Orthorhombic Hg2MnAlO5 from first principles

The starting structure is that of Ca2MnAlO5 (Ima2), with Ca replaced by Hg.

Method
VASP relaxed the atoms and the lattice in PBE+U, with PBE PAW potentials (O, Al, Mn_pv, Hg), a 520 eV cutoff, Gaussian smearing of 0.05 eV, U = 3.9 eV on Mn d and 4×4×4 k-points along the computed cell's own vectors. r2SCAN was run once at that geometry, with no U, from the same starting spins. The spins are collinear and spin–orbit coupling is left out, so no moment has an orbital part. An atom's moment is the part within a sphere round it, so the atoms' moments needn't add up to the cell's. In a test, such moments on V to Ni lay typically 0.2 to 0.4 μB from measured ordered moments. In a test, a search of spin orders like the one below ended with antiparallel spins for three in four known antiferromagnets, and with parallel ones for seven in eight ferromagnets.

Computing times, on virtual CPUs of a shared Intel Xeon server
Method | k-points | Work | Runs | Total CPU time
PBE+U (VASP) | 4×4×4 | 1 cell of 18 atoms, relaxed | 4 | 50 min
r2SCAN (VASP) | 4×4×4 | 1 cell of 18 atoms, fixed geometry | 1 | 30 min
A total includes any relaxation, mostly from another method's geometry, and further runs for band edges, spin states, other properties or references, whose cells and meshes can differ.

In a metal, r2SCAN tends to overstate moments. The PBE+U formation energy is against the pure elements, each relaxed by the same method but with no U on Mn. It includes the fitted corrections of Wang et al. (2021) that the Materials Project uses: −0.687 eV for each O and −1.668 eV for each Mn. In a test on known compounds, such values lay typically 0.05 eV per atom from measured enthalpies, and over 0.18 in one case of ten. It doesn't show whether the crystal is stable against other compounds.

Structure
The crystal is orthorhombic (Ima2). Its 18-atom cell in extended XYZ format, in Å:
18
Lattice="0 0 5.539 0 5.4919 0 -7.5315 2.746 2.7695" pbc="T T T"
O -3.766 3.748 1.835
O -3.766 4.489 4.604
O -2.24 6.039 2.638
O -5.291 2.199 5.407
O -2.24 2.199 5.407
O -5.291 6.039 2.638
O -7.053 4.128 4.146
O -0.478 4.11 1.377
O -0.478 4.128 4.146
O -7.053 4.11 6.916
Al -3.766 3.057 5.704
Al -3.766 5.181 2.935
Mn 0 0 2.773
Mn 0 2.746 0.003
Hg -1.806 5.565 5.674
Hg -5.726 5.565 5.674
Hg -5.726 2.673 2.905
Hg -1.806 2.673 2.905

Spin moments in μB, in the same order of atoms:
PBE+U: 0.01 0.01 0.02 0.02 0.02 0.02 −0.10 −0.10 −0.10 −0.10 0.00 0.00 4.00 4.00 0.01 0.01 0.01 0.01
r2SCAN: 0.01 0.01 0.03 0.03 0.03 0.03 −0.04 −0.04 −0.04 −0.04 0.01 0.01 3.84 3.84 0.01 0.01 0.01 0.01

Results
Net spin moment of the 18-atom cell: PBE+U gives 8.00 μB, r2SCAN gives 7.99 μB
Formation energy: PBE+U gives −1.671 eV/atom
Volume: PBE+U gives 12.73 Å³ per atom

In PBE+U the state given has parallel spins, and no gap or one of under 0.1 eV. Its spins started with sizes of 5 μB on Mn. The crystal was first relaxed from a start with parallel spins, and one other pattern of signs was then tried at that geometry. The first state is the one given. The other had antiparallel spins that cancel, and lay 72 meV per atom of Mn above it. An order that wasn't tried may lie lower. The relaxation kept the symmetry of the atoms and their starting spins. Any distortions of under 0.02 Å were then averaged out.